Relaxed structures: Cd2SeTe

In Cd2SeTe, every Cd atom was replaced by Mg, Zn or Hg. Each began in the structure of Cd2SeTe, and the atoms and the lattice relaxed within its symmetry.

Cd2SeTe (I-42d), relaxed in r2SCAN (our DFT code):
{"group": "I-42d", "cell": {"a": 6.345, "c": 12.679}, "sites": [["Cd", "8d", 0.2281, 0.75, 0.625], ["Se", "4b", 0, 0, 0.5], ["Te", "4a", 0, 0, 0]]}

Cd2SeTe (I-42d), relaxed in LDA (CP2K):
{"group": "I-42d", "cell": {"a": 6.245, "c": 12.473}, "sites": [["Cd", "8d", 0.2281, 0.75, 0.625], ["Se", "4b", 0, 0, 0.5], ["Te", "4a", 0, 0, 0]]}

Mg2SeTe (I-42d), relaxed in LDA (CP2K):
{"group": "I-42d", "cell": {"a": 6.175, "c": 12.287}, "sites": [["Mg", "8d", 0.2239, 0.75, 0.625], ["Se", "4b", 0, 0, 0.5], ["Te", "4a", 0, 0, 0]]}

Zn2SeTe (I-42d), relaxed in LDA (CP2K):
{"group": "I-42d", "cell": {"a": 5.807, "c": 11.603}, "sites": [["Se", "4b", 0, 0, 0.5], ["Te", "4a", 0, 0, 0], ["Zn", "8d", 0.2257, 0.75, 0.625]]}

Hg2SeTe (I-42d), relaxed in r2SCAN (our DFT code):
{"group": "I-42d", "cell": {"a": 6.378, "c": 12.747}, "sites": [["Hg", "8d", 0.2309, 0.75, 0.625], ["Se", "4b", 0, 0, 0.5], ["Te", "4a", 0, 0, 0]]}

Hg2SeTe (I-42d), relaxed in PBEsol (our DFT code):
{"group": "I-42d", "cell": {"a": 6.323, "c": 12.627}, "sites": [["Hg", "8d", 0.231, 0.75, 0.625], ["Se", "4b", 0, 0, 0.5], ["Te", "4a", 0, 0, 0]]}

Hg2SeTe (I-42d), held on the lattice of Cd2SeTe, relaxed in r2SCAN (our DFT code):
{"group": "I-42d", "cell": {"a": 6.345, "c": 12.68}, "sites": [["Hg", "8d", 0.2308, 0.75, 0.625], ["Se", "4b", 0, 0, 0.5], ["Te", "4a", 0, 0, 0]]}

Hg2SeTe (I-42d), held on the lattice of Cd2SeTe, relaxed in PBEsol (our DFT code):
{"group": "I-42d", "cell": {"a": 6.286, "c": 12.553}, "sites": [["Hg", "8d", 0.2308, 0.75, 0.625], ["Se", "4b", 0, 0, 0.5], ["Te", "4a", 0, 0, 0]]}

Hg2SeTe (I-42d), held on the lattice of Cd2SeTe, relaxed in LDA (CP2K):
{"group": "I-42d", "cell": {"a": 6.245, "c": 12.473}, "sites": [["Hg", "8d", 0.2294, 0.75, 0.625], ["Se", "4b", 0, 0, 0.5], ["Te", "4a", 0, 0, 0]]}
